Relaxed structures: BaZrO3

In BaZrO3, one Zr atom in 6 was replaced by Sb, Hf or Ta. All runs used one cell of 30 atoms, in which the atoms and the lattice relaxed.

BaZrO3 (R-3c), relaxed in r2SCAN:
{"group": "R-3c", "cell": {"a": 5.947, "c": 14.563}, "sites": [["Ba", "6a", 0, 0, 0.25], ["O", "18e", 0, 0.4901, 0.75], ["Zr", "6b", 0, 0, 0]]}

BaZrO3 (R-3c), relaxed in r2SCAN+rVV10:
{"group": "R-3c", "cell": {"a": 5.93, "c": 14.519}, "sites": [["Ba", "6a", 0, 0, 0.25], ["O", "18e", 0, 0.4878, 0.75], ["Zr", "6b", 0, 0, 0]]}

Sb substituting for Zr in BaZrO3 (R-3c), 1 in 6, spin-polarized, relaxed in r2SCAN:
{"group": "P-3m1", "cell": {"a": 5.956, "c": 14.594}, "sites": [["Ba", "2c", 0, 0, 0.2501], ["Ba", "2d", "1/3", "2/3", 0.0828], ["Ba", "2d", "1/3", "2/3", 0.5828], ["O", "6i", 0.0001, 0.5001, 0.7491], ["O", "6i", 0.1667, 0.3334, 0.417], ["O", "6i", 0.1682, 0.3364, 0.9151], ["Sb", "1a", 0, 0, 0], ["Zr", "1b", 0, 0, 0.5], ["Zr", "2d", "1/3", "2/3", 0.3339], ["Zr", "2d", "1/3", "2/3", 0.8316]]}

Sb substituting for Zr in BaZrO3 (R-3c), 1 in 6, spin-polarized, relaxed in r2SCAN+rVV10:
{"group": "P-3m1", "cell": {"a": 5.939, "c": 14.552}, "sites": [["Ba", "2c", 0, 0, 0.2501], ["Ba", "2d", "1/3", "2/3", 0.0829], ["Ba", "2d", "1/3", "2/3", 0.5828], ["O", "6i", 0.0001, 0.5001, 0.7491], ["O", "6i", 0.1667, 0.3334, 0.4169], ["O", "6i", 0.1681, 0.3362, 0.9151], ["Sb", "1a", 0, 0, 0], ["Zr", "1b", 0, 0, 0.5], ["Zr", "2d", "1/3", "2/3", 0.3338], ["Zr", "2d", "1/3", "2/3", 0.8316]]}

Hf substituting for Zr in BaZrO3 (R-3c), 1 in 6, relaxed in r2SCAN:
{"group": "P-3", "cell": {"a": 5.941, "c": 14.549}, "sites": [["Ba", "2c", 0, 0, 0.2496], ["Ba", "2d", "1/3", "2/3", 0.0832], ["Ba", "2d", "1/3", "2/3", 0.5836], ["Hf", "1a", 0, 0, 0], ["O", "6g", 0.0003, 0.5065, 0.7505], ["O", "6g", 0.16, 0.8266, 0.4165], ["O", "6g", 0.1601, 0.3319, 0.9173], ["Zr", "1b", 0, 0, 0.5], ["Zr", "2d", "1/3", "2/3", 0.3331], ["Zr", "2d", "1/3", "2/3", 0.8341]]}

Hf substituting for Zr in BaZrO3 (R-3c), 1 in 6, relaxed in r2SCAN+rVV10:
{"group": "P-3", "cell": {"a": 5.924, "c": 14.506}, "sites": [["Ba", "2c", 0, 0, 0.2496], ["Ba", "2d", "1/3", "2/3", 0.0832], ["Ba", "2d", "1/3", "2/3", 0.5836], ["Hf", "1a", 0, 0, 0], ["O", "6g", 0.0003, 0.509, 0.7505], ["O", "6g", 0.1574, 0.824, 0.4165], ["O", "6g", 0.1578, 0.3319, 0.9173], ["Zr", "1b", 0, 0, 0.5], ["Zr", "2d", "1/3", "2/3", 0.333], ["Zr", "2d", "1/3", "2/3", 0.8341]]}

Ta substituting for Zr in BaZrO3 (R-3c), 1 in 6, spin-polarized, relaxed in r2SCAN:
{"group": "P-3", "cell": {"a": 5.921, "c": 14.499}, "sites": [["Ba", "2c", 0, 0, 0.2498], ["Ba", "2d", "1/3", "2/3", 0.0838], ["Ba", "2d", "1/3", "2/3", 0.5836], ["O", "6g", 0.0001, 0.5005, 0.7531], ["O", "6g", 0.1618, 0.324, 0.9206], ["O", "6g", 0.166, 0.8328, 0.4157], ["Ta", "1a", 0, 0, 0], ["Zr", "1b", 0, 0, 0.5], ["Zr", "2d", "1/3", "2/3", 0.3321], ["Zr", "2d", "1/3", "2/3", 0.8353]]}

Ta substituting for Zr in BaZrO3 (R-3c), 1 in 6, spin-polarized, relaxed in PBEsol:
{"group": "P-3", "cell": {"a": 5.887, "c": 14.414}, "sites": [["Ba", "2c", 0, 0, 0.2502], ["Ba", "2d", "1/3", "2/3", 0.084], ["Ba", "2d", "1/3", "2/3", 0.5836], ["O", "6g", 0, 0.4992, 0.2468], ["O", "6g", 0.1619, 0.3246, 0.9205], ["O", "6g", 0.1654, 0.8323, 0.4157], ["Ta", "1a", 0, 0, 0], ["Zr", "1b", 0, 0, 0.5], ["Zr", "2d", "1/3", "2/3", 0.332], ["Zr", "2d", "1/3", "2/3", 0.8354]]}

Ta substituting for Zr in BaZrO3 (R-3c), 1 in 6, spin-polarized, relaxed in r2SCAN+rVV10:
{"group": "P-3", "cell": {"a": 5.905, "c": 14.457}, "sites": [["Ba", "2c", 0, 0, 0.2498], ["Ba", "2d", "1/3", "2/3", 0.0838], ["Ba", "2d", "1/3", "2/3", 0.5837], ["O", "6g", 0.0001, 0.5003, 0.7531], ["O", "6g", 0.1619, 0.3242, 0.9205], ["O", "6g", 0.1662, 0.8331, 0.4157], ["Ta", "1a", 0, 0, 0], ["Zr", "1b", 0, 0, 0.5], ["Zr", "2d", "1/3", "2/3", 0.332], ["Zr", "2d", "1/3", "2/3", 0.8355]]}
